Relaxed structures: In8TeSeS6

Biaxial strain was applied to In8TeSeS6 in the (010) plane. Positive strain is tensile. Indices refer to the conventional cell of the ordered crystal (Cm). The atoms and the rest of the lattice relaxed, so that the only stress is the imposed one.

In8TeSeS6 (Cm), -0.5% biaxial strain in the (010) plane, relaxed in PBE:
{"group": "Cm", "cell": {"a": 10.002, "b": 8.177, "c": 11.806, "beta": 113.93}, "sites": [["In", "2a", 0.0025, 0, 0.8819], ["In", "2a", 0.0047, 0.5, 0.1274], ["In", "2a", 0.0145, 0.5, 0.8924], ["In", "2a", 0.4997, 0.5, 0.1207], ["In", "4b", 0.1027, 0.2589, 0.6195], ["In", "4b", 0.3742, 0.2493, 0.3759], ["S", "2a", 0.2006, 0, 0.3376], ["S", "2a", 0.2046, 0.5, 0.3446], ["S", "4b", 0.144, 0.247, 0.8477], ["S", "4b", 0.3639, 0.2496, 0.1569], ["Se", "2a", 0.2972, 0.5, 0.651], ["Te", "2a", 0.3065, 0, 0.6444]]}

In8TeSeS6 (Cm), -1% biaxial strain in the (010) plane, relaxed in PBE:
{"group": "Cm", "cell": {"a": 9.952, "b": 8.189, "c": 11.746, "beta": 113.93}, "sites": [["In", "2a", 0.0033, 0.5, 0.1272], ["In", "2a", 0.0039, 0, 0.882], ["In", "2a", 0.0159, 0.5, 0.8928], ["In", "2a", 0.4985, 0.5, 0.1204], ["In", "4b", 0.1036, 0.2591, 0.6194], ["In", "4b", 0.3733, 0.2494, 0.376], ["S", "2a", 0.1993, 0, 0.3382], ["S", "2a", 0.2031, 0.5, 0.3454], ["S", "4b", 0.1463, 0.2471, 0.8486], ["S", "4b", 0.3615, 0.2497, 0.1559], ["Se", "2a", 0.2987, 0.5, 0.6503], ["Te", "2a", 0.3078, 0, 0.644]]}

In8TeSeS6 (Cm), -1.5% biaxial strain in the (010) plane, relaxed in PBE:
{"group": "Cm", "cell": {"a": 9.902, "b": 8.201, "c": 11.687, "beta": 113.93}, "sites": [["In", "2a", 0.0019, 0.5, 0.127], ["In", "2a", 0.0053, 0, 0.8822], ["In", "2a", 0.0173, 0.5, 0.8932], ["In", "2a", 0.4972, 0.5, 0.1201], ["In", "4b", 0.1045, 0.2592, 0.6193], ["In", "4b", 0.3724, 0.2496, 0.3761], ["S", "2a", 0.1979, 0, 0.3388], ["S", "2a", 0.2015, 0.5, 0.3461], ["S", "4b", 0.1486, 0.2472, 0.8494], ["S", "4b", 0.3592, 0.2498, 0.155], ["Se", "2a", 0.3003, 0.5, 0.6496], ["Te", "2a", 0.3091, 0, 0.6436]]}

In8TeSeS6 (Cm), -1.5% biaxial strain in the (010) plane, other dimensions held, relaxed in PBE:
{"group": "Cm", "cell": {"a": 9.902, "b": 8.167, "c": 11.687, "beta": 113.93}, "sites": [["In", "2a", 0.0015, 0.5, 0.1268], ["In", "2a", 0.0057, 0, 0.8824], ["In", "2a", 0.0179, 0.5, 0.8935], ["In", "2a", 0.497, 0.5, 0.1199], ["In", "4b", 0.1047, 0.2591, 0.6191], ["In", "4b", 0.3722, 0.2497, 0.3762], ["S", "2a", 0.1971, 0, 0.339], ["S", "2a", 0.2006, 0.5, 0.3462], ["S", "4b", 0.1497, 0.2472, 0.8495], ["S", "4b", 0.3581, 0.2498, 0.1548], ["Se", "2a", 0.3011, 0.5, 0.6495], ["Te", "2a", 0.31, 0, 0.6438]]}
